Relaxed structures: SiS2

In SiS2, every Si atom was replaced by Ge or Sn. Each began in the structure of SiS2, and the atoms and the lattice relaxed within its symmetry.

SiS2 (I-42d), relaxed in TM (VASP):
{"group": "I-42d", "cell": {"a": 5.465, "c": 8.562}, "sites": [["S", "8d", 0.2277, 0.75, 0.125], ["Si", "4a", 0, 0, 0]]}

GeS2 (I-42d), relaxed in TM (VASP):
{"group": "I-42d", "cell": {"a": 5.523, "c": 8.993}, "sites": [["Ge", "4a", 0, 0, 0], ["S", "8d", 0.242, 0.75, 0.125]]}

SnS2 (I-42d), relaxed in PBEsol (Quantum ESPRESSO):
{"group": "I-42d", "cell": {"a": 5.727, "c": 10.036}, "sites": [["S", "8d", 0.2415, 0.75, 0.625], ["Sn", "4a", 0, 0, 0]]}

SnS2 (I-42d), relaxed in TM (VASP):
{"group": "I-42d", "cell": {"a": 5.624, "c": 10.105}, "sites": [["S", "8d", 0.2336, 0.75, 0.625], ["Sn", "4a", 0, 0, 0]]}

GeS2 (I-42d), held on the lattice of SiS2, relaxed in r2SCAN (VASP):
{"group": "I-42d", "cell": {"a": 5.545, "c": 8.694}, "sites": [["Ge", "4a", 0, 0, 0], ["S", "8d", 0.2413, 0.75, 0.125]]}

GeS2 (I-42d), held on the lattice of SiS2, relaxed in PBEsol (Quantum ESPRESSO):
{"group": "I-42d", "cell": {"a": 5.499, "c": 8.606}, "sites": [["Ge", "4a", 0, 0, 0], ["S", "8d", 0.2488, 0.75, 0.125]]}

GeS2 (I-42d), held on the lattice of SiS2, relaxed in TM (VASP):
{"group": "I-42d", "cell": {"a": 5.466, "c": 8.562}, "sites": [["Ge", "4a", 0, 0, 0], ["S", "8d", 0.2491, 0.75, 0.625]]}
